Relaxed structures: Hg2TeS

In Hg2TeS, every Hg atom was replaced by Ga or Pb. Each began in the structure of Hg2TeS, and the atoms and the lattice relaxed within its symmetry.

Pb2TeS (Ima2), unstable to distortion according to a learned potential, relaxed in PBEsol (VASP):
{"group": "Ima2", "cell": {"a": 7.545, "b": 7.545, "c": 8.136}, "sites": [["Pb", "4a", 0, 0, 0.2787], ["Pb", "4a", 0, 0, 0.7785], ["S", "4b", 0.25, 0.75, 0.9049], ["Te", "4b", 0.25, 0.2481, 0.0379]]}

Pb2TeS (Ima2), held on the lattice of Hg2TeS, relaxed in PBEsol (VASP):
{"group": "Ima2", "cell": {"a": 7.291, "b": 7.311, "c": 7.356}, "sites": [["Pb", "4a", 0, 0, 0.2599], ["Pb", "4a", 0, 0, 0.7816], ["S", "4b", 0.25, 0.7489, 0.9355], ["Te", "4b", 0.25, 0.2223, 0.5231]]}
